Trigonal EuZn2PAs from first principles

The starting structure is that of EuZn2P2 (P-3m1), with half of the P replaced by As in one ordered arrangement.

How was it computed?
We optimised the atoms and lattice with plane-wave PBE in VASP, keeping the symmetry. For comparison we relaxed it with the machine-learned potential SevenNet-0.

Computing times, on virtual CPUs of a shared server
Method | k-points | One run
PBE (VASP) | 10×10×6 | 5.7 min on 8 CPUs
SevenNet-0 | n/a | under 1 s on 1 CPU
One run is the wall time to compute the 5-atom cell from scratch, at fixed geometry with those k-points, plus any analysis of its bands, orbitals and charges, which differs between methods.

The density of states is a broadened average over interpolated bands, and can be 20% or more from the value at the Fermi level itself. The orbitals' densities at the program's own Fermi level add up to more than the PBE density of states. Two such values in three are over 10% too low, and some by half. The formation energy's elemental references include orthorhombic P. PBE: Without U the 4f levels lie too near the Fermi level. The spins were started parallel, and another order may lie lower. The k-mesh alone can make changes of about 3% in the density of states, so its trend here is hardly resolved.

Where are the atoms?
The crystal is trigonal, P3m1 (No. 156), with a = 4.170 Å, c = 6.943 Å. Its sites are P 1a (0, 0, 0.267); Zn 1b (1/3, 2/3, 0.359), 1a (0, 0, 0.628); As 1b (1/3, 2/3, 0.738); Eu 1c (2/3, 1/3, 0.008).

What is known of its stability?
At 0 K, SevenNet-0 finds no imaginary vibration in a supercell of 40 atoms.

What does the calculation predict?
Property | PBE | SevenNet-0
Formation energy (eV/atom) | −0.706 | −0.726
Spin moment per atom (μB) | 1.40 | n/a
Volume per atom (Å³) | 20.92 | 21.03
Bulk modulus (GPa) | n/a | 60
Density of states at E_F (states/eV per atom) | 0.36 | n/a

It has no band gap in PBE, and the states at the Fermi level are mainly Eu f.